Relaxed structures: Ba3Sc2S6

In Ba3Sc2S6, one Ba atom in 9 (13-fold site) was replaced by Sr or La. All runs used one cell of 33 atoms, in which the atoms and the lattice relaxed.

Ba3Sc2S6 (Fmmm), relaxed in PBEsol (GPAW):
{"group": "Fmmm", "cell": {"a": 6.916, "b": 6.922, "c": 24.644}, "sites": [["Ba", "4a", 0, 0, 0], ["Ba", "8i", 0, 0, 0.1754], ["S", "8i", 0, 0, 0.3009], ["S", "16j", 0.25, 0.25, 0.0827], ["Sc", "8i", 0, 0, 0.397]]}

Sr substituting for Ba (13-fold site) in Ba3Sc2S6 (Fmmm), 1 in 9, relaxed in PBEsol (GPAW):
{"group": "Fmm2", "cell": {"a": 6.915, "b": 20.722, "c": 24.537}, "sites": [["Ba", "4a", 0, 0, 0.167], ["Ba", "4a", 0, 0, 0.3426], ["Ba", "8c", 0, 0.1655, 0.491], ["Ba", "8c", 0, 0.1662, 0.6661], ["Ba", "8c", 0, 0.1672, 0.842], ["S", "4a", 0, 0, 0.4673], ["S", "4a", 0, 0, 0.8696], ["S", "8b", 0.25, 0.25, 0.0828], ["S", "8b", 0.25, 0.25, 0.248], ["S", "8c", 0, 0.1626, 0.9669], ["S", "8c", 0, 0.1686, 0.3657], ["S", "16e", 0.2486, 0.0827, 0.0835], ["S", "16e", 0.2493, 0.0831, 0.7502], ["Sc", "4a", 0, 0, 0.5634], ["Sc", "4a", 0, 0, 0.7726], ["Sc", "8c", 0, 0.1661, 0.063], ["Sc", "8c", 0, 0.1668, 0.2692], ["Sr", "4a", 0, 0, 0.993]]}

La substituting for Ba (13-fold site) in Ba3Sc2S6 (Fmmm), 1 in 9, relaxed in PBEsol (GPAW):
33
Lattice="4.8981 0.0055 -4.8978 4.8941 -0.0028 9.7917 2.4423 -12.1093 -2.442" pbc="T T T"
Ba 4.871 -12.073 -4.861
S 7.385 -10.147 -4.88
Ba 5.017 -7.847 -4.791
S 7.592 -7.315 -2.7
S 4.892 -10.012 -2.359
Sc 7.339 -9.692 -2.447
Sc 2.439 -9.574 -2.406
Ba 7.33 -4.261 -2.439
S 4.878 -2.041 -2.431
S 2.713 -7.246 -1.996
S 4.946 -5.011 -0.055
Ba 9.753 -12.073 0.02
S 7.252 -10.013 0
Sc 4.894 -2.604 -0.002
S 2.446 -2.08 -0.003
S 7.323 -2.041 0.014
La 4.747 -8.003 0.144
S 6.887 -7.246 2.178
S 4.874 -10.152 2.404
S 4.895 -2.08 2.445
Ba 2.454 -0.09 2.437
S 9.764 -9.906 2.462
Sc 7.298 -9.574 2.453
Ba 7.35 -4.232 2.471
Ba 4.785 -7.852 4.772
S 7.324 -9.909 4.92
S 9.667 -4.825 4.854
Sc 4.883 -2.447 4.922
Sc 9.762 -2.444 4.902
S 7.321 -1.917 4.915
S 4.932 -4.828 5.016
Ba 7.315 -4.234 7.333
S 4.871 -1.919 7.363
